Crystal record: Cs2SrCl4 (I4/mmm)

Cs2SrCl4 was built from Cs2CaCl4 (I4/mmm) by replacing Ca by Sr.

Structure relaxed by r2SCAN in our DFT code. Relaxed separately: the hybrid HSE06 (our DFT code), PBEsol (our DFT code) and the machine-learned potential PET-OMat-S.

Computing times, on virtual CPUs of a shared AMD EPYC server
Method | k-points | One run
r2SCAN (our DFT code) | 5×5×5 | 81 s on 1 CPU
PBEsol (our DFT code) | 5×5×5 | 27 s on 1 CPU
PBE0 (VASP) | 3×3×3 | not given
HSE06 (our DFT code) | 3×3×3 | 51 s on 1 CPU
PET-OMat-S | n/a | under 1 s on 1 CPU
One run is the wall time to compute the 7-atom cell from scratch, at fixed geometry with those k-points, plus any analysis of its bands, orbitals and charges, which differs between methods. Semilocal runs correct the energies, forces and stresses of PBE0 (VASP) and HSE06 (our DFT code) for a coarse k-mesh, and a single run's time leaves them out.

A machine-learned potential finds that this structure, once disturbed, distorts and gains at least 6 meV per atom. The HSE06 k-mesh is coarse, which can put its gap about 0.05 eV off.

The crystal is tetragonal (I4/mmm). Its primitive cell in POSCAR format:
Cs2SrCl4
1.0
0 -5.629 0
-5.629 0 0
2.8145 -2.8145 -8.735
Cl Sr Cs
4 1 2
Direct
0.5 0 0
0 0.5 0
0.1636 0.8364 0.6727
0.8364 0.1636 0.3273
0 0 0
0.358 0.642 0.284
0.642 0.358 0.716

Sr has 6 Cl at 2.81 to 2.86 Å.

Property | r2SCAN | HSE06 | PBEsol | PET-OMat-S
Band gap (eV) | 5.55 | 6.11 | 4.89 | n/a
Formation energy (eV/atom) | −2.517 | −2.353 | −2.257 | −2.369
Volume per atom (Å³) | 39.54 | 40.13 | 38.10 | 40.77
Bulk modulus (GPa) | n/a | 16 | n/a | 16
Harmonic-mean electron mass (m_e) | 0.447 | 0.441 | 0.424 | n/a
Harmonic-mean hole mass (m_e) | 3.37 | 3.30 | 3.09 | n/a
Mean electronic permittivity | 2.35 | n/a | 2.53 | n/a
Shear modulus (GPa) | n/a | 7 | n/a | 8
Debye temperature from elasticity (K) | n/a | 155 | n/a | 157

In r2SCAN the gap is indirect; the valence edge is mainly Cl p; the conduction edge is mainly Cs s. HLE16 in the program VASP disagrees on the harmonic-mean electron mass, giving 0.709 m_e.

At 0 K, r2SCAN finds a vibration that is very soft or unstable, though local-orbital PBEsol+D3 in the program SIESTA finds no imaginary vibration at the zone centre.